Crystal record: PbCd2BeS4 (Cmmm)

This crystal was built from PbCd2HgTe4 (Cmmm; itself made from CdTe by substitution) by replacing Te by S, then replacing Hg by Be.

How was it computed?
We optimised the atoms and lattice with plane-wave PBEsol in GPAW, keeping the symmetry. We then ran PBE+D3(BJ) (VASP) and all-electron PBE (FLEUR) on the result. For comparison we relaxed it with the machine-learned potential PET-OMAD-S.

Computing times, on virtual CPUs of a shared server
Method | k-points | One run
PBEsol (GPAW) | 6×6×10 | 2.2 min on 6 CPUs
PBE+D3(BJ) (VASP) | 6×6×10 | not given
PBE (FLEUR) | 6×6×10 | not given
PET-OMAD-S | n/a | under 1 s on 1 CPU
One run is the wall time to compute the 8-atom cell from scratch, at fixed geometry with those k-points, plus any analysis of its bands, orbitals and charges, which differs between methods.

A machine-learned potential finds that this structure, once disturbed, distorts and gains at least 97 meV per atom. Spin-orbit coupling is left out of the properties listed below, though the crystal holds Pb. The formation energy's elemental references include the S8 molecule.

Where are the atoms?
The crystal is orthorhombic, Cmmm (No. 65), with a = 7.672 Å, b = 10.542 Å, c = 3.741 Å. Its sites are Cd 4e (1/4, 1/4, 0); S 4g (0.291, 0, 0), 4j (0, 0.2775, 1/2); Be 2c (0, 1/2, 1/2); Pb 2d (0, 0, 1/2). Be has 6 S at 2.35 to 2.46 Å; Cd has 6 S at 2.65 to 2.69 Å; Pb has 6 S at 2.91 to 2.93 Å.

What does the calculation predict?
Band gap (eV): PBEsol gives 0.00, PBE+D3(BJ) gives 0.11, PBE gives 0.12
Formation energy (eV/atom): PBEsol gives −0.505, PET-OMAD-S gives −0.506
Volume per atom (Å³): PBEsol gives 18.91, PET-OMAD-S gives 18.93
Bulk modulus (GPa): PET-OMAD-S gives 80

It has no band gap in PBEsol.

What is known of its stability?
At 0 K, PET-OMAD-S finds it unstable, with imaginary vibration at the zone centre (down to 215i cm⁻¹).